Relaxed structures: Sb2SSeTe

Sheets with different numbers of layers were taken from layered Sb2SSeTe, stacked as in the bulk. Each sheet stands free in vacuum, and its atoms and in-plane lattice relaxed.

Sb2SSeTe (Cm), relaxed in rVV10 (our DFT code):
{"group": "Cm", "cell": {"a": 19.876, "b": 4.162, "c": 13.564, "beta": 128.15}, "sites": [["S", "2a", 0.1993, 0.5, 0.0617], ["S", "2a", 0.3191, 0, 0.6626], ["S", "2a", 0.4587, 0.5, 0.2709], ["Sb", "2a", 0.0403, 0.5, 0.8711], ["Sb", "2a", 0.1448, 0, 0.4731], ["Sb", "2a", 0.1935, 0, 0.1956], ["Sb", "2a", 0.3, 0.5, 0.7971], ["Sb", "2a", 0.3636, 0.5, 0.5359], ["Sb", "2a", 0.461, 0, 0.1462], ["Se", "2a", 0.1185, 0.5, 0.5867], ["Se", "2a", 0.1703, 0.5, 0.3292], ["Se", "2a", 0.2867, 0, 0.9336], ["Te", "2a", 0.0609, 0, 0.7321], ["Te", "2a", 0.3878, 0, 0.4023], ["Te", "2a", 0.4953, 0.5, 0.002]]}

Sb2SSeTe (Cm), relaxed in r2SCAN+D3(BJ) (our DFT code):
{"group": "Cm", "cell": {"a": 20.269, "b": 4.062, "c": 13.443, "beta": 129.57}, "sites": [["S", "2a", 0.1914, 0.5, 0.0597], ["S", "2a", 0.3138, 0, 0.6623], ["S", "2a", 0.4529, 0.5, 0.2613], ["Sb", "2a", 0.0369, 0.5, 0.867], ["Sb", "2a", 0.1515, 0, 0.4784], ["Sb", "2a", 0.1872, 0, 0.1948], ["Sb", "2a", 0.3022, 0.5, 0.7988], ["Sb", "2a", 0.3668, 0.5, 0.5337], ["Sb", "2a", 0.4604, 0, 0.1471], ["Se", "2a", 0.1255, 0.5, 0.5895], ["Se", "2a", 0.1771, 0.5, 0.3364], ["Se", "2a", 0.2927, 0, 0.9375], ["Te", "2a", 0.0612, 0, 0.7339], ["Te", "2a", 0.3843, 0, 0.3988], ["Te", "2a", 0.4963, 0.5, 0.0009]]}

A sheet of Sb2SSeTe (Cm), 1 layer, relaxed in HSE06+D3 (VASP):
15
Lattice="4.0391 0 0 -2.0195 10.4653 0 0 0 20.3705" pbc="T T F"
Te 0 2.278 6.547
Te 2.02 5.668 6.803
S 0 9.315 7.108
Sb 2.02 1.08 8.257
Sb 2.02 8.123 8.523
Sb 0 4.547 8.6
Se 0 6.972 10.246
Te 0 0.008 10.415
S 2.02 3.488 10.458
Sb 0 2.483 12.144
Sb 2.02 5.907 12.311
Sb 0 9.309 12.383
Se 2.02 1.214 13.689
S 2.02 8.057 13.695
Se 0 4.807 13.793

A sheet of Sb2SSeTe (Cm), 1 layer, relaxed in rVV10 (our DFT code):
15
Lattice="4.1376 0 0 -2.0688 10.7189 0 0 0 20.3705" pbc="T T F"
Te 0 2.35 6.497
Te 2.069 5.835 6.708
S 0 9.555 7.022
Sb 2.069 1.12 8.248
Sb 2.069 8.332 8.44
Sb 0 4.672 8.564
Se 0 7.163 10.268
S 2.069 3.581 10.406
Te 2.069 10.713 10.435
Sb 0 2.524 12.224
Sb 2.069 6.013 12.316
Sb 0 9.499 12.439
Se 2.069 1.279 13.79
S 2.069 8.215 13.751
Se 0 4.902 13.865

A sheet of Sb2SSeTe (Cm), 1 layer, relaxed in r2SCAN+D3(BJ) (our DFT code):
15
Lattice="4.0624 0 0 -2.0312 10.4913 0 0 0 20.3705" pbc="T T F"
Te 0 2.267 6.511
Te 2.031 5.694 6.78
S 0 9.334 7.091
Sb 2.031 1.083 8.243
Sb 2.031 8.143 8.519
Sb 0 4.558 8.582
Se 0 6.979 10.251
Te 0 0.012 10.412
S 2.031 3.512 10.466
Sb 0 2.489 12.161
Sb 2.031 5.912 12.31
Sb 0 9.332 12.399
Se 2.031 1.222 13.718
S 2.031 8.082 13.714
Se 0 4.819 13.813

A sheet of Sb2SSeTe (Cm), 2 layers, relaxed in HSE06+D3 (VASP):
30
Lattice="4.0424 0 0 -2.0212 10.4641 0 0 0 30.2018" pbc="T T F"
Te 0 2.278 6.448
Te 2.021 5.666 6.708
S 0 9.326 7.018
Sb 2.021 1.088 8.167
Sb 2.021 8.135 8.428
Sb 0 4.548 8.497
Se 0 6.974 10.138
Te 0 0.013 10.32
S 2.021 3.506 10.403
Sb 0 2.47 12.072
Sb 2.021 5.899 12.163
Sb 0 9.309 12.302
Se 2.021 1.2 13.628
S 2.021 8.073 13.592
Se 0 4.819 13.672
Te 2.021 3.657 16.477
Te 0 7.06 16.734
S 0 0.235 17.022
Sb 0 2.459 18.186
Sb 0 9.511 18.44
Sb 2.021 5.948 18.531
Se 2.021 8.359 20.161
Te 2.021 1.398 20.337
S 0 4.881 20.4
Sb 2.021 3.872 22.067
Sb 0 7.297 22.231
Sb 0 0.236 22.317
Se 0 2.597 23.618
S 0 9.454 23.62
Se 2.021 6.204 23.713

A sheet of Sb2SSeTe (Cm), 2 layers, relaxed in rVV10 (our DFT code):
30
Lattice="4.1508 0 0 -2.0754 10.7479 0 0 0 30.2018" pbc="T T F"
Te 0 2.367 6.48
Te 2.075 5.854 6.699
S 0 9.61 7.008
Sb 2.075 1.136 8.232
Sb 2.075 8.383 8.419
Sb 0 4.704 8.539
Se 0 7.197 10.215
Te 0 0.011 10.414
S 2.075 3.628 10.46
Sb 0 2.512 12.228
Sb 2.075 6.039 12.22
Sb 0 9.543 12.449
S 2.075 8.293 13.743
Se 2.075 1.257 13.829
Se 0 4.951 13.798
Te 2.075 3.749 16.376
Te 0 7.285 16.555
S 0 0.245 16.85
Sb 0 2.519 18.125
Sb 0 9.775 18.277
Sb 2.075 6.126 18.411
Se 2.075 8.607 20.103
Te 2.075 1.394 20.295
S 0 4.991 20.255
Sb 2.075 3.949 22.055
Sb 0 7.449 22.152
Sb 0 0.198 22.306
Se 0 2.696 23.631
S 0 9.644 23.597
Se 2.075 6.333 23.69

A sheet of Sb2SSeTe (Cm), 2 layers, relaxed in r2SCAN+D3(BJ) (our DFT code):
30
Lattice="4.0661 0 0 -2.033 10.4927 0 0 0 30.2018" pbc="T T F"
Te 0 2.26 6.428
Te 2.033 5.691 6.712
S 0 9.356 7.033
Sb 2.033 1.092 8.18
Sb 0 4.564 8.491
Sb 2.033 8.166 8.463
Se 0 6.975 10.154
Te 0 0.02 10.347
S 2.033 3.551 10.497
Sb 0 2.459 12.143
Sb 2.033 5.883 12.162
Sb 0 9.323 12.383
Se 2.033 1.187 13.717
Se 0 4.839 13.704
S 2.033 8.125 13.665
Te 2.033 3.656 16.426
Te 0 7.1 16.669
S 0 0.235 16.966
Sb 0 2.463 18.153
Sb 0 9.539 18.396
Sb 2.033 5.972 18.475
Se 2.033 8.382 20.132
Te 2.033 1.4 20.306
S 0 4.903 20.363
Sb 2.033 3.881 22.044
Sb 0 7.307 22.191
Sb 0 0.235 22.303
Se 0 2.611 23.609
S 0 9.479 23.606
Se 2.033 6.219 23.692
